Computed properties of TiNi4Sn3 (I4/mmm)

TiNi4Sn3 was derived from TiRh4In3 (I4/mmm) by replacing Rh by Ni, then replacing In by Sn.

How was it computed?
The geometry is from r2SCAN (VASP, 450 eV cutoff) under symmetry constraints. Values from PBEsol (VASP), the machine-learned potential MACE-MPA-0 and BEEF-vdW (VASP) follow a separate relaxation.

Computing times, on virtual CPUs of a shared Intel Xeon server
Method | k-points | One run
r2SCAN (VASP) | 9×9×9 | not given
r2SCAN (GPAW) | 9×9×9 | 12 min on 8 CPUs
PBEsol (VASP) | 9×9×9 | not given
BEEF-vdW (VASP) | 9×9×9 | not given
SCAN (VASP) | 9×9×9 | not given
MACE-MPA-0 | n/a | under 1 s on 1 CPU
One run is the wall time to compute the 8-atom cell from scratch, at fixed geometry with those k-points, plus any analysis of its bands, orbitals and charges, which differs between methods.

A machine-learned potential finds that this structure, once disturbed, distorts and gains at least 32 meV per atom. The properties listed below are for a state with no moment on Ni. BEEF-vdW is a GGA with nonlocal correlation for dispersion forces, fitted with surface chemistry in mind. The density of states is a broadened average over interpolated bands, and can be 20% or more from the value at the Fermi level itself.

Where are the atoms?
data_TiNi4Sn3
_symmetry_space_group_name_H-M 'I4/mmm'
_symmetry_Int_Tables_number 139
_cell_length_a 4.448
_cell_length_b 4.448
_cell_length_c 12.116
_cell_angle_alpha 90
_cell_angle_beta 90
_cell_angle_gamma 90
loop_
_atom_site_label
_atom_site_fract_x
_atom_site_fract_y
_atom_site_fract_z
Ti1 0 0 0
Ni1 0 0.5 0.1132
Sn1 0 0 0.5
Sn2 0 0 0.2399

What does the calculation predict?
Property | r2SCAN | PBEsol | MACE-MPA-0 | BEEF-vdW
Formation energy (eV/atom) | −0.170 | −0.268 | −0.189 | −0.205
Volume per atom (Å³) | 14.98 | 14.78 | 15.35 | 15.68
Density of states at E_F (states/eV per atom) | 0.43 | 0.45 | n/a | 0.49

It has no band gap in r2SCAN, and the states at the Fermi level are mainly Ni d and Ti d.

What is known of its stability?
At 0 K, MACE-MPA-0 finds it unstable against strain.